Relaxed structures: BaPbSn2O6

In BaPbSn2O6, one Ba atom in 4 was replaced by K, Sr or La. All runs used one cell of 40 atoms, in which the atoms and the lattice relaxed.

BaPbSn2O6 (Pmm2), relaxed in r2SCAN+rVV10:
{"group": "Pmm2", "cell": {"a": 4.104, "b": 8.19, "c": 4.102}, "sites": [["Ba", "1d", 0.5, 0.5, 0.5731], ["O", "1a", 0, 0, 0.0272], ["O", "1b", 0, 0.5, 0.0725], ["O", "2g", 0, 0.2529, 0.571], ["O", "2h", 0.5, 0.2442, 0.0506], ["Pb", "1c", 0.5, 0, 0.6493], ["Sn", "2g", 0, 0.2485, 0.0773]]}

K substituting for Ba in BaPbSn2O6 (Pmm2), 1 in 4, spin-polarized, relaxed in r2SCAN:
{"group": "Fmm2", "cell": {"a": 16.415, "b": 16.456, "c": 8.222}, "sites": [["Ba", "4a", 0, 0, 0.9109], ["Ba", "8c", 0, 0.2491, 0.4112], ["K", "4a", 0, 0, 0.4127], ["O", "8c", 0, 0.1259, 0.1568], ["O", "8c", 0, 0.1262, 0.6659], ["O", "8d", 0.1308, 0, 0.1432], ["O", "8d", 0.1315, 0, 0.6563], ["O", "16e", 0.124, 0.1259, 0.9101], ["O", "16e", 0.1252, 0.1268, 0.4105], ["O", "16e", 0.1273, 0.2499, 0.1502], ["O", "16e", 0.2498, 0.1262, 0.1386], ["Pb", "8b", 0.25, 0.25, 0.4511], ["Pb", "8d", 0.2498, 0, 0.9513], ["Sn", "16e", 0.1251, 0.1244, 0.1646], ["Sn", "16e", 0.1252, 0.1245, 0.6621]]}

K substituting for Ba in BaPbSn2O6 (Pmm2), 1 in 4, spin-polarized, relaxed in PBEsol:
{"group": "Fmm2", "cell": {"a": 16.399, "b": 16.442, "c": 8.222}, "sites": [["Ba", "4a", 0, 0, 0.9116], ["Ba", "8c", 0, 0.2494, 0.4123], ["K", "4a", 0, 0, 0.4142], ["O", "8c", 0, 0.1265, 0.155], ["O", "8c", 0, 0.1268, 0.6684], ["O", "8d", 0.1304, 0, 0.141], ["O", "8d", 0.1316, 0, 0.6567], ["O", "16e", 0.1237, 0.126, 0.9106], ["O", "16e", 0.1241, 0.1275, 0.411], ["O", "16e", 0.1275, 0.25, 0.1492], ["O", "16e", 0.2498, 0.1259, 0.1364], ["Pb", "8b", 0.25, 0.25, 0.4514], ["Pb", "8d", 0.2488, 0, 0.9519], ["Sn", "16e", 0.125, 0.1245, 0.1653], ["Sn", "16e", 0.1252, 0.1245, 0.6627]]}

K substituting for Ba in BaPbSn2O6 (Pmm2), 1 in 4, spin-polarized, relaxed in r2SCAN+rVV10:
{"group": "Fmm2", "cell": {"a": 16.358, "b": 16.397, "c": 8.195}, "sites": [["Ba", "4a", 0, 0, 0.9109], ["Ba", "8c", 0, 0.2491, 0.411], ["K", "4a", 0, 0, 0.4127], ["O", "8c", 0, 0.1253, 0.1569], ["O", "8c", 0, 0.1257, 0.6658], ["O", "8d", 0.1313, 0, 0.1438], ["O", "8d", 0.1319, 0, 0.6573], ["O", "16e", 0.1244, 0.1259, 0.9103], ["O", "16e", 0.1255, 0.1266, 0.4107], ["O", "16e", 0.1266, 0.2499, 0.1509], ["O", "16e", 0.2498, 0.1268, 0.1395], ["Pb", "8b", 0.25, 0.25, 0.4485], ["Pb", "8d", 0.2497, 0, 0.9486], ["Sn", "16e", 0.1252, 0.1244, 0.1646], ["Sn", "16e", 0.1253, 0.1245, 0.6622]]}

Sr substituting for Ba in BaPbSn2O6 (Pmm2), 1 in 4, relaxed in r2SCAN:
{"group": "Fmm2", "cell": {"a": 16.391, "b": 16.399, "c": 8.227}, "sites": [["Ba", "4a", 0, 0, 0.6635], ["Ba", "8c", 0, 0.2481, 0.1592], ["O", "8c", 0, 0.1151, 0.9221], ["O", "8c", 0, 0.1159, 0.4012], ["O", "8d", 0.1343, 0, 0.4014], ["O", "8d", 0.1355, 0, 0.8997], ["O", "16e", 0.1198, 0.2497, 0.9], ["O", "16e", 0.1201, 0.1265, 0.6603], ["O", "16e", 0.1252, 0.1201, 0.1605], ["O", "16e", 0.2499, 0.133, 0.3904], ["Pb", "8b", 0.25, 0.25, 0.2005], ["Pb", "8d", 0.2435, 0, 0.1951], ["Sn", "16e", 0.1253, 0.1251, 0.414], ["Sn", "16e", 0.1255, 0.1241, 0.9128], ["Sr", "4a", 0, 0, 0.1662]]}

Sr substituting for Ba in BaPbSn2O6 (Pmm2), 1 in 4, relaxed in PBEsol:
{"group": "Fmm2", "cell": {"a": 16.29, "b": 16.29, "c": 8.274}, "sites": [["Ba", "4a", 0, 0, 0.9138], ["Ba", "8c", 0, 0.2463, 0.4084], ["O", "8c", 0, 0.1074, 0.1785], ["O", "8c", 0, 0.108, 0.6461], ["O", "8d", 0.1429, 0, 0.6602], ["O", "8d", 0.1434, 0, 0.1495], ["O", "16e", 0.11, 0.2498, 0.1529], ["O", "16e", 0.1184, 0.1283, 0.9109], ["O", "16e", 0.1291, 0.1172, 0.4109], ["O", "16e", 0.2499, 0.1435, 0.6476], ["Pb", "8b", 0.25, 0.25, 0.4372], ["Pb", "8d", 0.2398, 0, 0.4296], ["Sn", "16e", 0.1256, 0.1253, 0.6646], ["Sn", "16e", 0.1258, 0.1245, 0.1614], ["Sr", "4a", 0, 0, 0.4144]]}

Sr substituting for Ba in BaPbSn2O6 (Pmm2), 1 in 4, relaxed in r2SCAN+rVV10:
{"group": "Fmm2", "cell": {"a": 16.324, "b": 16.33, "c": 8.206}, "sites": [["Ba", "4a", 0, 0, 0.9133], ["Ba", "8c", 0, 0.248, 0.4091], ["O", "8c", 0, 0.114, 0.1729], ["O", "8c", 0, 0.115, 0.6509], ["O", "8d", 0.1354, 0, 0.6527], ["O", "8d", 0.1366, 0, 0.1511], ["O", "16e", 0.1183, 0.2498, 0.1512], ["O", "16e", 0.1205, 0.1265, 0.9106], ["O", "16e", 0.126, 0.1199, 0.4107], ["O", "16e", 0.2499, 0.1347, 0.6422], ["Pb", "8b", 0.25, 0.25, 0.4461], ["Pb", "8d", 0.2432, 0, 0.4406], ["Sn", "16e", 0.1254, 0.1251, 0.6639], ["Sn", "16e", 0.1257, 0.1243, 0.1627], ["Sr", "4a", 0, 0, 0.4153]]}

La substituting for Ba in BaPbSn2O6 (Pmm2), 1 in 4, relaxed in r2SCAN:
{"group": "Fmm2", "cell": {"a": 16.505, "b": 16.559, "c": 8.277}, "sites": [["Ba", "4a", 0, 0, 0.9129], ["Ba", "8c", 0, 0.2471, 0.4094], ["La", "4a", 0, 0, 0.4096], ["O", "8c", 0, 0.1149, 0.639], ["O", "8c", 0, 0.1167, 0.1828], ["O", "8d", 0.1246, 0, 0.1793], ["O", "8d", 0.1275, 0, 0.6395], ["O", "16e", 0.1148, 0.1247, 0.9104], ["O", "16e", 0.1211, 0.2499, 0.6478], ["O", "16e", 0.1259, 0.1173, 0.4102], ["O", "16e", 0.25, 0.1316, 0.1441], ["Pb", "8b", 0.25, 0.25, 0.4619], ["Pb", "8d", 0.2267, 0, 0.4219], ["Sn", "16e", 0.1255, 0.1251, 0.6656], ["Sn", "16e", 0.1256, 0.1245, 0.1595]]}

La substituting for Ba in BaPbSn2O6 (Pmm2), 1 in 4, relaxed in PBEsol:
{"group": "Fmm2", "cell": {"a": 16.46, "b": 16.533, "c": 8.277}, "sites": [["Ba", "4a", 0, 0, 0.6632], ["Ba", "8c", 0, 0.2456, 0.1585], ["La", "4a", 0, 0, 0.1606], ["O", "8c", 0, 0.1113, 0.3849], ["O", "8c", 0, 0.1126, 0.9376], ["O", "8d", 0.1281, 0, 0.9296], ["O", "8d", 0.13, 0, 0.3909], ["O", "16e", 0.1123, 0.1253, 0.6607], ["O", "16e", 0.117, 0.2498, 0.3969], ["O", "16e", 0.1268, 0.1168, 0.1605], ["O", "16e", 0.2499, 0.1356, 0.8957], ["Pb", "8b", 0.25, 0.25, 0.209], ["Pb", "8d", 0.2261, 0, 0.1693], ["Sn", "16e", 0.1254, 0.1251, 0.416], ["Sn", "16e", 0.1255, 0.1247, 0.9094]]}

La substituting for Ba in BaPbSn2O6 (Pmm2), 1 in 4, relaxed in r2SCAN+rVV10:
{"group": "Fmm2", "cell": {"a": 16.444, "b": 16.497, "c": 8.249}, "sites": [["Ba", "4a", 0, 0, 0.913], ["Ba", "8c", 0, 0.2472, 0.4091], ["La", "4a", 0, 0, 0.41], ["O", "8c", 0, 0.1144, 0.6393], ["O", "8c", 0, 0.116, 0.1828], ["O", "8d", 0.1256, 0, 0.1791], ["O", "8d", 0.1281, 0, 0.6398], ["O", "16e", 0.1153, 0.1247, 0.9105], ["O", "16e", 0.1205, 0.2499, 0.6484], ["O", "16e", 0.1261, 0.1178, 0.4104], ["O", "16e", 0.25, 0.132, 0.1444], ["Pb", "8b", 0.25, 0.25, 0.4584], ["Pb", "8d", 0.2283, 0, 0.4219], ["Sn", "16e", 0.1256, 0.1251, 0.6655], ["Sn", "16e", 0.1257, 0.1246, 0.1598]]}
